Relaxed structures: ZnS

A uniaxial stress strained ZnS along [1-100]. Positive strain is tensile. The atoms and the rest of the lattice relaxed, so that the only stress is the imposed one.

ZnS (P3m1), +0.8% uniaxial strain along [1-100], relaxed in r2SCAN (VASP):
{"group": "Cm", "cell": {"a": 6.651, "b": 3.797, "c": 31.074, "beta": 90.17}, "sites": [["S", "2a", 0.1657, 0.5, 0.8247], ["S", "2a", 0.1661, 0.5, 0.525], ["S", "2a", 0.1668, 0.5, 0.2252], ["S", "2a", 0.1671, 0.5, 0.0249], ["S", "2a", 0.3326, 0, 0.4251], ["S", "2a", 0.3329, 0, 0.7248], ["S", "2a", 0.3357, 0, 0.1249], ["S", "2a", 0.4975, 0.5, 0.9247], ["S", "2a", 0.4996, 0.5, 0.6249], ["S", "2a", 0.4998, 0.5, 0.3251], ["Zn", "2a", 0.0003, 0, 0.4002], ["Zn", "2a", 0.0008, 0, 0.7], ["Zn", "2a", 0.1655, 0.5, 0.8998], ["Zn", "2a", 0.1672, 0.5, 0.1], ["Zn", "2a", 0.1674, 0.5, 0.6001], ["Zn", "2a", 0.1675, 0.5, 0.3003], ["Zn", "2a", 0.3337, 0, 0.7999], ["Zn", "2a", 0.3338, 0, 0.5002], ["Zn", "2a", 0.3345, 0, 0.2002], ["Zn", "2a", 0.4988, 0.5, 0.9999]]}

ZnS (P3m1), +0.8% uniaxial strain along [1-100], relaxed in PBEsol (VASP):
{"group": "Cm", "cell": {"a": 6.613, "b": 3.78, "c": 30.935, "beta": 90.14}, "sites": [["S", "2a", 0.0002, 0, 0.3251], ["S", "2a", 0.1649, 0.5, 0.8248], ["S", "2a", 0.1664, 0.5, 0.525], ["S", "2a", 0.1671, 0.5, 0.025], ["S", "2a", 0.1679, 0.5, 0.2252], ["S", "2a", 0.3321, 0, 0.7249], ["S", "2a", 0.3332, 0, 0.425], ["S", "2a", 0.3361, 0, 0.1249], ["S", "2a", 0.4971, 0.5, 0.9247], ["S", "2a", 0.4991, 0.5, 0.6249], ["Zn", "2a", 0.0009, 0, 0.4002], ["Zn", "2a", 0.1647, 0.5, 0.8998], ["Zn", "2a", 0.1667, 0.5, 0.6001], ["Zn", "2a", 0.1678, 0.5, 0.1], ["Zn", "2a", 0.1679, 0.5, 0.3003], ["Zn", "2a", 0.3327, 0, 0.8], ["Zn", "2a", 0.3341, 0, 0.5001], ["Zn", "2a", 0.3356, 0, 0.2001], ["Zn", "2a", 0.499, 0.5, 0.9999], ["Zn", "2a", 0.4997, 0.5, 0.7]]}

ZnS (P3m1), +1.6% uniaxial strain along [1-100], relaxed in r2SCAN (VASP):
{"group": "Cm", "cell": {"a": 6.704, "b": 3.784, "c": 31.026, "beta": 90.32}, "sites": [["S", "2a", 0.0007, 0, 0.3251], ["S", "2a", 0.1594, 0.5, 0.8246], ["S", "2a", 0.1648, 0.5, 0.525], ["S", "2a", 0.1694, 0.5, 0.0248], ["S", "2a", 0.1735, 0.5, 0.2251], ["S", "2a", 0.3287, 0, 0.7247], ["S", "2a", 0.3324, 0, 0.4251], ["S", "2a", 0.343, 0, 0.1248], ["S", "2a", 0.492, 0.5, 0.9246], ["S", "2a", 0.4973, 0.5, 0.6249], ["Zn", "2a", 0.0011, 0, 0.4004], ["Zn", "2a", 0.1607, 0.5, 0.8998], ["Zn", "2a", 0.1663, 0.5, 0.6002], ["Zn", "2a", 0.1693, 0.5, 0.3004], ["Zn", "2a", 0.1729, 0.5, 0.1001], ["Zn", "2a", 0.328, 0, 0.7999], ["Zn", "2a", 0.3336, 0, 0.5003], ["Zn", "2a", 0.343, 0, 0.2002], ["Zn", "2a", 0.4978, 0.5, 0.7001], ["Zn", "2a", 0.4994, 0.5, 0]]}

ZnS (P3m1), +1.6% uniaxial strain along [1-100], relaxed in PBEsol (VASP):
{"group": "Cm", "cell": {"a": 6.666, "b": 3.765, "c": 30.854, "beta": 90.32}, "sites": [["S", "2a", 0.0017, 0, 0.3251], ["S", "2a", 0.1617, 0.5, 0.8246], ["S", "2a", 0.1658, 0.5, 0.5249], ["S", "2a", 0.1677, 0.5, 0.0249], ["S", "2a", 0.1701, 0.5, 0.2251], ["S", "2a", 0.3299, 0, 0.7247], ["S", "2a", 0.3332, 0, 0.425], ["S", "2a", 0.3406, 0, 0.1249], ["S", "2a", 0.493, 0.5, 0.9246], ["S", "2a", 0.4975, 0.5, 0.6248], ["Zn", "2a", 0.002, 0, 0.4003], ["Zn", "2a", 0.1619, 0.5, 0.8999], ["Zn", "2a", 0.1664, 0.5, 0.6001], ["Zn", "2a", 0.1705, 0.5, 0.1001], ["Zn", "2a", 0.1707, 0.5, 0.3004], ["Zn", "2a", 0.3306, 0, 0.7999], ["Zn", "2a", 0.3347, 0, 0.5002], ["Zn", "2a", 0.339, 0, 0.2003], ["Zn", "2a", 0.4976, 0.5, 0], ["Zn", "2a", 0.4988, 0.5, 0.7]]}

ZnS (P3m1), +2.4% uniaxial strain along [1-100], relaxed in r2SCAN (VASP):
{"group": "Cm", "cell": {"a": 6.757, "b": 3.774, "c": 30.982, "beta": 90.46}, "sites": [["S", "2a", 0.0039, 0, 0.3251], ["S", "2a", 0.1586, 0.5, 0.8245], ["S", "2a", 0.1631, 0.5, 0.5249], ["S", "2a", 0.1705, 0.5, 0.0248], ["S", "2a", 0.1739, 0.5, 0.2251], ["S", "2a", 0.3264, 0, 0.7246], ["S", "2a", 0.3321, 0, 0.425], ["S", "2a", 0.3448, 0, 0.1248], ["S", "2a", 0.4908, 0.5, 0.9245], ["S", "2a", 0.4947, 0.5, 0.6247], ["Zn", "2a", 0.0018, 0, 0.4005], ["Zn", "2a", 0.1606, 0.5, 0.8998], ["Zn", "2a", 0.1645, 0.5, 0.6002], ["Zn", "2a", 0.1729, 0.5, 0.1002], ["Zn", "2a", 0.1741, 0.5, 0.3005], ["Zn", "2a", 0.3283, 0, 0.7999], ["Zn", "2a", 0.333, 0, 0.5004], ["Zn", "2a", 0.3439, 0, 0.2003], ["Zn", "2a", 0.4962, 0.5, 0.7001], ["Zn", "2a", 0.4993, 0.5, 0]]}

ZnS (P3m1), +2.4% uniaxial strain along [1-100], relaxed in PBEsol (VASP):
{"group": "Cm", "cell": {"a": 6.718, "b": 3.754, "c": 30.802, "beta": 90.47}, "sites": [["S", "2a", 0.0033, 0, 0.325], ["S", "2a", 0.1588, 0.5, 0.8246], ["S", "2a", 0.1653, 0.5, 0.5248], ["S", "2a", 0.1681, 0.5, 0.0248], ["S", "2a", 0.1715, 0.5, 0.2251], ["S", "2a", 0.3278, 0, 0.7246], ["S", "2a", 0.3334, 0, 0.4249], ["S", "2a", 0.3443, 0, 0.1248], ["S", "2a", 0.49, 0.5, 0.9245], ["S", "2a", 0.4963, 0.5, 0.6247], ["Zn", "2a", 0.0032, 0, 0.4004], ["Zn", "2a", 0.1599, 0.5, 0.8999], ["Zn", "2a", 0.1661, 0.5, 0.6002], ["Zn", "2a", 0.1728, 0.5, 0.1002], ["Zn", "2a", 0.1733, 0.5, 0.3005], ["Zn", "2a", 0.3286, 0, 0.8], ["Zn", "2a", 0.3352, 0, 0.5003], ["Zn", "2a", 0.3412, 0, 0.2004], ["Zn", "2a", 0.4966, 0.5, 0.0001], ["Zn", "2a", 0.4977, 0.5, 0.7001]]}

ZnS (P3m1), +2.4% uniaxial strain along [1-100], other dimensions held, relaxed in r2SCAN (VASP):
{"group": "Cm", "cell": {"a": 6.757, "b": 3.81, "c": 31.122, "beta": 90.0}, "sites": [["S", "2a", 0.1617, 0.5, 0.8247], ["S", "2a", 0.1628, 0.5, 0.5248], ["S", "2a", 0.17, 0.5, 0.0249], ["S", "2a", 0.1737, 0.5, 0.225], ["S", "2a", 0.3286, 0, 0.7247], ["S", "2a", 0.3307, 0, 0.4248], ["S", "2a", 0.3422, 0, 0.1248], ["S", "2a", 0.4941, 0.5, 0.9246], ["S", "2a", 0.4956, 0.5, 0.6248], ["S", "2a", 0.4999, 0.5, 0.3249], ["Zn", "2a", 0.0005, 0, 0.0001], ["Zn", "2a", 0.1634, 0.5, 0.9001], ["Zn", "2a", 0.1647, 0.5, 0.6002], ["Zn", "2a", 0.169, 0.5, 0.3004], ["Zn", "2a", 0.1722, 0.5, 0.1002], ["Zn", "2a", 0.3309, 0, 0.8001], ["Zn", "2a", 0.3319, 0, 0.5002], ["Zn", "2a", 0.3437, 0, 0.2003], ["Zn", "2a", 0.4978, 0.5, 0.7001], ["Zn", "2a", 0.4999, 0.5, 0.4003]]}

ZnS (P3m1), +2.4% uniaxial strain along [1-100], other dimensions held, relaxed in PBEsol (VASP):
{"group": "Cm", "cell": {"a": 6.718, "b": 3.788, "c": 30.956, "beta": 90.0}, "sites": [["S", "2a", 0.0002, 0, 0.325], ["S", "2a", 0.163, 0.5, 0.8247], ["S", "2a", 0.1657, 0.5, 0.5249], ["S", "2a", 0.1674, 0.5, 0.0248], ["S", "2a", 0.1685, 0.5, 0.225], ["S", "2a", 0.3305, 0, 0.7247], ["S", "2a", 0.3325, 0, 0.4249], ["S", "2a", 0.3392, 0, 0.1247], ["S", "2a", 0.4934, 0.5, 0.9246], ["S", "2a", 0.4982, 0.5, 0.6248], ["Zn", "2a", 0.0018, 0, 0.4003], ["Zn", "2a", 0.1629, 0.5, 0.9], ["Zn", "2a", 0.1676, 0.5, 0.6002], ["Zn", "2a", 0.1694, 0.5, 0.1001], ["Zn", "2a", 0.1696, 0.5, 0.3004], ["Zn", "2a", 0.3326, 0, 0.8001], ["Zn", "2a", 0.3352, 0, 0.5003], ["Zn", "2a", 0.3379, 0, 0.2002], ["Zn", "2a", 0.4978, 0.5, 0.0001], ["Zn", "2a", 0.4999, 0.5, 0.7002]]}
